Relaxed structures: Hf4C3N

In Hf4C3N, one Hf atom in 16 (next to 6 C) was replaced by Ti, Nb or Ta. All runs used one cell of 32 atoms, in which the atoms and the lattice relaxed.

Ti substituting for Hf (next to 6 C) in Hf4C3N (Pm-3m), 1 in 16, relaxed in r2SCAN (VASP):
{"group": "Im-3m", "cell": {"a": 9.174}, "sites": [["C", "12d", 0, 0.25, 0.5], ["C", "12e", 0, 0, 0.2464], ["Hf", "6b", 0, 0, 0.5], ["Hf", "24h", 0, 0.2491, 0.2491], ["N", "8c", 0.25, 0.25, 0.25], ["Ti", "2a", 0, 0, 0]]}

Ti substituting for Hf (next to 6 C) in Hf4C3N (Pm-3m), 1 in 16, relaxed in PBE (GPAW):
{"group": "Im-3m", "cell": {"a": 9.227}, "sites": [["C", "12d", 0, 0.25, 0.5], ["C", "12e", 0, 0, 0.2459], ["Hf", "6b", 0, 0, 0.5], ["Hf", "24h", 0, 0.249, 0.249], ["N", "8c", 0.25, 0.25, 0.25], ["Ti", "2a", 0, 0, 0]]}

Nb substituting for Hf (next to 6 C) in Hf4C3N (Pm-3m), 1 in 16, relaxed in r2SCAN (VASP):
{"group": "Im-3m", "cell": {"a": 9.185}, "sites": [["C", "12d", 0, 0.25, 0.5], ["C", "12e", 0, 0, 0.2475], ["Hf", "6b", 0, 0, 0.5], ["Hf", "24h", 0, 0.2497, 0.2497], ["N", "8c", 0.25, 0.25, 0.25], ["Nb", "2a", 0, 0, 0]]}

Nb substituting for Hf (next to 6 C) in Hf4C3N (Pm-3m), 1 in 16, relaxed in PBE (GPAW):
{"group": "Im-3m", "cell": {"a": 9.237}, "sites": [["C", "12d", 0, 0.25, 0.5], ["C", "12e", 0, 0, 0.2468], ["Hf", "6b", 0, 0, 0.5], ["Hf", "24h", 0, 0.2496, 0.2496], ["N", "8c", 0.25, 0.25, 0.25], ["Nb", "2a", 0, 0, 0]]}

Ta substituting for Hf (next to 6 C) in Hf4C3N (Pm-3m), 1 in 16, relaxed in r2SCAN (VASP):
{"group": "Im-3m", "cell": {"a": 9.182}, "sites": [["C", "12d", 0, 0.25, 0.5], ["C", "12e", 0, 0, 0.2463], ["Hf", "6b", 0, 0, 0.5], ["Hf", "24h", 0, 0.2498, 0.2498], ["N", "8c", 0.25, 0.25, 0.25], ["Ta", "2a", 0, 0, 0]]}

Ta substituting for Hf (next to 6 C) in Hf4C3N (Pm-3m), 1 in 16, relaxed in PBE (GPAW):
{"group": "Im-3m", "cell": {"a": 9.236}, "sites": [["C", "12d", 0, 0.25, 0.5], ["C", "12e", 0, 0, 0.2459], ["Hf", "6b", 0, 0, 0.5], ["Hf", "24h", 0, 0.2497, 0.2497], ["N", "8c", 0.25, 0.25, 0.25], ["Ta", "2a", 0, 0, 0]]}
